Computed properties of TaNb6C7 (P-6m2)

This crystal was derived from TaNb6N7 (P-6m2; itself made from NbN by substitution) by replacing N by C.

How was it computed?
VASP relaxed the cell in PBE, with PBE PAW potentials (C, Nb_sv, Ta_pv), a 520 eV cutoff, Gaussian smearing of 0.1 eV. A copy was also relaxed with the machine-learned potential PET-MAD-S 1.6.

Computing times, on virtual CPUs of a shared server
Method | k-points | One run
PBE (VASP) | 12×12×2 | 4.4 min on 2 CPUs
PET-MAD-S 1.6 | n/a | 1.2 s on 1 CPU
One run is the wall time to compute the 14-atom cell from scratch, at fixed geometry with those k-points, plus any analysis of its bands, orbitals and charges, which differs between methods.

The density of states is a broadened average over interpolated bands, and can be 20% or more from the value at the Fermi level itself. The formation energy's elemental references include diamond-cubic C.

Where are the atoms?
The crystal is hexagonal, P-6m2 (No. 187), with a = 3.056 Å, c = 20.127 Å. Its sites are C 2h (1/3, 2/3, 0.0711), 2h (1/3, 2/3, 0.2143), 2h (1/3, 2/3, 0.3572), 1d (1/3, 2/3, 1/2); Nb 2i (2/3, 1/3, 0.1430), 2i (2/3, 1/3, 0.2857), 2i (2/3, 1/3, 0.4286); Ta 1e (2/3, 1/3, 0).

What does the calculation predict?
Formation energy (eV/atom): PBE gives −0.207, PET-MAD-S 1.6 gives −0.338
Volume per atom (Å³): PBE gives 11.62, PET-MAD-S 1.6 gives 11.66
Bulk modulus (GPa): PET-MAD-S 1.6 gives 227
Density of states within 0.4 eV of E_F (states/eV per atom): PBE gives 0.76

It has no band gap in PBE, and the states at the Fermi level are mainly Nb d.

What is known of its stability?
At 0 K, PET-MAD-S 1.6 finds no imaginary vibration in a supercell of 56 atoms.